Relaxed structures: TaSbO5

Biaxial strain was applied to TaSbO5 in the (100) plane. Positive strain is tensile. Indices refer to the conventional cell of the ordered crystal (Pm). The atoms and the rest of the lattice relaxed, so that the only stress is the imposed one.

TaSbO5 (Pm), relaxed in LDA (VASP):
{"group": "Pm", "cell": {"a": 3.837, "b": 3.813, "c": 6.692, "beta": 104.62}, "sites": [["O", "1a", 0.303, 0, 0.124], ["O", "1a", 0.6999, 0, 0.8794], ["O", "1a", 0.9712, 0, 0.5014], ["O", "1b", 0.1982, 0.5, 0.7963], ["O", "1b", 0.8445, 0.5, 0.2097], ["Sb", "1a", 0.8367, 0, 0.2022], ["Ta", "1a", 0.1465, 0, 0.7869]]}

TaSbO5 (Pm), -1.6% biaxial strain in the (100) plane, relaxed in LDA (VASP):
{"group": "Pm", "cell": {"a": 3.847, "b": 3.752, "c": 6.583, "beta": 102.14}, "sites": [["O", "1a", 0.2933, 0, 0.124], ["O", "1a", 0.7142, 0, 0.8836], ["O", "1a", 0.9451, 0, 0.5051], ["O", "1b", 0.2421, 0.5, 0.783], ["O", "1b", 0.8259, 0.5, 0.2132], ["Sb", "1a", 0.8215, 0, 0.2046], ["Ta", "1a", 0.1578, 0, 0.7866]]}

TaSbO5 (Pm), -0.8% biaxial strain in the (100) plane, relaxed in LDA (VASP):
{"group": "Pm", "cell": {"a": 3.843, "b": 3.782, "c": 6.637, "beta": 103.38}, "sites": [["O", "1a", 0.2979, 0, 0.1241], ["O", "1a", 0.7071, 0, 0.8812], ["O", "1a", 0.9576, 0, 0.5029], ["O", "1b", 0.2214, 0.5, 0.7909], ["O", "1b", 0.8358, 0.5, 0.211], ["Sb", "1a", 0.8285, 0, 0.2031], ["Ta", "1a", 0.1517, 0, 0.7869]]}

TaSbO5 (Pm), +0.8% biaxial strain in the (100) plane, relaxed in LDA (VASP):
{"group": "Pm", "cell": {"a": 3.831, "b": 3.843, "c": 6.746, "beta": 105.88}, "sites": [["O", "1a", 0.0137, 0, 0.4994], ["O", "1a", 0.3074, 0, 0.1216], ["O", "1a", 0.6914, 0, 0.8762], ["O", "1b", 0.1469, 0.5, 0.7908], ["O", "1b", 0.8291, 0.5, 0.2007], ["Sb", "1a", 0.1542, 0, 0.7981], ["Ta", "1a", 0.8573, 0, 0.2132]]}

TaSbO5 (Pm), +1.6% biaxial strain in the (100) plane, relaxed in LDA (VASP):
{"group": "Pm", "cell": {"a": 3.827, "b": 3.874, "c": 6.734, "beta": 105.45}, "sites": [["O", "1a", 0.1923, 0, 0.8764], ["O", "1a", 0.5085, 0, 0.4992], ["O", "1a", 0.8058, 0, 0.1213], ["O", "1b", 0.3328, 0.5, 0.2021], ["O", "1b", 0.6521, 0.5, 0.7904], ["Sb", "1a", 0.6553, 0, 0.7975], ["Ta", "1a", 0.3533, 0, 0.213]]}

TaSbO5 (Pm), +1.6% biaxial strain in the (100) plane, other dimensions held, relaxed in LDA (VASP):
{"group": "Pm", "cell": {"a": 3.841, "b": 3.874, "c": 6.799, "beta": 104.84}, "sites": [["O", "1a", 0.0097, 0, 0.4985], ["O", "1a", 0.3031, 0, 0.1201], ["O", "1a", 0.6948, 0, 0.8784], ["O", "1b", 0.1557, 0.5, 0.7885], ["O", "1b", 0.8264, 0.5, 0.2037], ["Sb", "1a", 0.1575, 0, 0.7967], ["Ta", "1a", 0.8527, 0, 0.2141]]}
